Relaxed structures: AgMnSnSe4

In AgMnSnSe4, one Ag atom in 4 was replaced by Ni, Cu or Pb. All runs used one cell of 28 atoms, in which the atoms and the lattice relaxed.

Ni substituting for Ag in AgMnSnSe4 (Imma), 1 in 4, spin-polarized, relaxed in PBEsol (doubtful):
28
Lattice="-7.4624 0 0 0 -7.7289 0 0 0 10.8393" pbc="T T T"
Sn 0 -7.707 0.064
Sn 0 -3.886 0.064
Se -5.591 -1.932 0.242
Se -1.872 -1.932 0.242
Ni -3.731 -5.797 1.357
Se -3.731 -3.773 2.603
Se -3.731 -0.091 2.603
Se 0 -3.579 2.727
Mn -5.536 -1.932 2.674
Mn -1.926 -1.932 2.674
Se 0 -0.285 2.727
Ag 0 -5.797 3.926
Se -5.591 -1.932 5.104
Se -1.871 -1.932 5.104
Sn -3.731 -7.69 5.349
Sn -3.731 -3.903 5.349
Se -5.647 -5.797 5.763
Se -1.816 -5.797 5.763
Ag 0 -1.932 6.923
Se -3.731 -7.454 8.089
Se -3.731 -4.139 8.089
Se 0 -7.44 8.215
Mn -5.565 -5.797 8.191
Mn -1.898 -5.797 8.191
Se 0 -4.153 8.215
Ag -3.731 -1.932 9.316
Se -5.482 -5.797 10.673
Se -1.981 -5.797 10.673

Ni substituting for Ag in AgMnSnSe4 (Imma), 1 in 4, spin-polarized, relaxed in r2SCAN (doubtful):
28
Lattice="-7.7185 0 0 0 -7.972 0 0 0 10.874" pbc="T T T"
Sn 0 -7.95 0.069
Se -5.769 -5.979 0.066
Se -1.95 -5.979 0.066
Sn 0 -4.008 0.069
Se -5.866 -1.993 0.127
Se -1.852 -1.993 0.127
Ni -3.859 -5.979 1.54
Se -3.859 -3.834 2.637
Se -3.859 -0.152 2.637
Se 0 -3.712 2.711
Mn -5.772 -1.993 2.671
Mn -1.946 -1.993 2.671
Se 0 -0.274 2.711
Ag 0 -5.979 3.843
Se -5.701 -1.993 5.238
Se -2.017 -1.993 5.238
Sn -3.859 -7.934 5.378
Sn -3.859 -4.024 5.378
Se -5.732 -5.979 5.529
Se -1.987 -5.979 5.529
Ag 0 -1.993 6.996
Se -3.859 -7.742 8.075
Se -3.859 -4.216 8.075
Mn -5.762 -5.979 8.186
Mn -1.956 -5.979 8.186
Se 0 -7.713 8.271
Se 0 -4.245 8.271
Ag -3.859 -1.993 9.317

Cu substituting for Ag in AgMnSnSe4 (Imma), 1 in 4, spin-polarized, relaxed in PBEsol:
28
Lattice="-7.4947 0 0 0 -7.7502 0 0 0 10.8456" pbc="T T T"
Sn 0 -7.73 0.041
Sn 0 -3.895 0.041
Se -5.616 -1.938 0.259
Se -1.879 -1.938 0.259
Cu -3.747 -5.813 1.393
Se -3.747 -3.723 2.648
Se -3.747 -0.152 2.648
Se 0 -3.586 2.714
Mn -5.58 -1.938 2.684
Mn -1.915 -1.938 2.684
Se 0 -0.289 2.714
Ag 0 -5.813 3.923
Se -5.617 -1.938 5.114
Se -1.878 -1.938 5.114
Sn -3.747 -7.724 5.378
Sn -3.747 -3.901 5.378
Se -5.66 -5.813 5.75
Se -1.835 -5.813 5.75
Ag 0 -1.938 6.923
Se -3.747 -7.472 8.105
Se -3.747 -4.153 8.105
Se 0 -7.462 8.197
Mn -5.598 -5.813 8.174
Mn -1.896 -5.813 8.174
Se 0 -4.163 8.197
Ag -3.747 -1.938 9.334
Se -5.547 -5.813 10.646
Se -1.947 -5.813 10.646

Cu substituting for Ag in AgMnSnSe4 (Imma), 1 in 4, spin-polarized, relaxed in r2SCAN (doubtful):
28
Lattice="-7.7284 0 0 0 -7.913 0 0 0 10.932" pbc="T T T"
Sn 0 -7.889 0.053
Sn 0 -3.98 0.053
Se -5.87 -1.978 0.134
Se -1.859 -1.978 0.134
Cu -3.864 -5.935 1.485
Se -3.864 -3.841 2.702
Se 0 -3.7 2.702
Mn -5.756 -1.978 2.699
Mn -1.972 -1.978 2.699
Se 0 -0.256 2.702
Se -3.864 -0.116 2.702
Ag 0 -5.935 3.902
Se -5.714 -1.978 5.28
Se -2.014 -1.978 5.28
Sn -3.864 -7.885 5.413
Sn -3.864 -3.985 5.413
Se -5.743 -5.935 5.599
Se -1.985 -5.935 5.599
Ag 0 -1.978 7.008
Se -3.864 -7.691 8.116
Se -3.864 -4.179 8.116
Mn -5.777 -5.935 8.24
Mn -1.951 -5.935 8.24
Se 0 -7.672 8.311
Se 0 -4.197 8.311
Ag -3.864 -1.978 9.391
Se -5.792 -5.935 10.916
Se -1.936 -5.935 10.916

Pb substituting for Ag in AgMnSnSe4 (Imma), 1 in 4, spin-polarized, relaxed in PBEsol:
28
Lattice="-7.5686 0 0 0 -8.0512 0 0 0 10.9022" pbc="T T T"
Se -5.641 -2.013 0.297
Se -1.927 -2.013 0.297
Pb -3.784 -6.038 1.548
Se 0 -3.736 2.704
Se 0 -0.29 2.704
Se -3.784 -3.537 2.803
Mn -5.73 -2.013 2.77
Mn -1.838 -2.013 2.77
Se -3.784 -0.488 2.803
Ag 0 -6.038 3.895
Se -5.701 -2.013 5.213
Se -1.867 -2.013 5.213
Sn -3.784 -3.994 5.526
Sn -3.784 -0.032 5.526
Se -5.654 -6.038 5.674
Se -1.915 -6.038 5.674
Ag 0 -2.013 7.037
Mn -5.685 -6.038 8.11
Mn -1.884 -6.038 8.11
Se -3.784 -7.743 8.19
Se 0 -7.745 8.155
Se -3.784 -4.334 8.19
Se 0 -4.332 8.155
Ag -3.784 -2.013 9.324
Se -5.771 -6.038 10.549
Se -1.797 -6.038 10.549
Sn 0 -3.923 10.873
Sn 0 -0.103 10.873

Pb substituting for Ag in AgMnSnSe4 (Imma), 1 in 4, spin-polarized, relaxed in r2SCAN (doubtful):
28
Lattice="-7.7033 0 0 0 -7.99 0 0 0 11.5069" pbc="T T T"
Se -5.808 -1.998 0.094
Se -1.895 -1.998 0.094
Pb -3.852 -5.993 1.699
Se 0 -3.806 2.696
Se 0 -0.189 2.696
Mn -5.871 -1.998 2.933
Mn -1.832 -1.998 2.933
Se -3.852 -3.579 3.09
Se -3.852 -0.416 3.09
Ag 0 -5.993 4.106
Se -5.735 -1.998 5.696
Se -1.969 -1.998 5.696
Se -5.702 -5.993 5.825
Se -2.001 -5.993 5.825
Sn -3.852 -3.972 5.865
Sn -3.852 -0.023 5.865
Ag 0 -1.998 7.45
Se -3.852 -7.737 8.529
Mn -5.801 -5.993 8.55
Mn -1.902 -5.993 8.55
Se -3.852 -4.248 8.529
Se 0 -7.762 8.757
Se 0 -4.223 8.757
Ag -3.852 -1.998 9.791
Se -5.888 -5.993 11.284
Se -1.815 -5.993 11.284
Sn 0 -3.905 11.46
Sn 0 -0.09 11.46
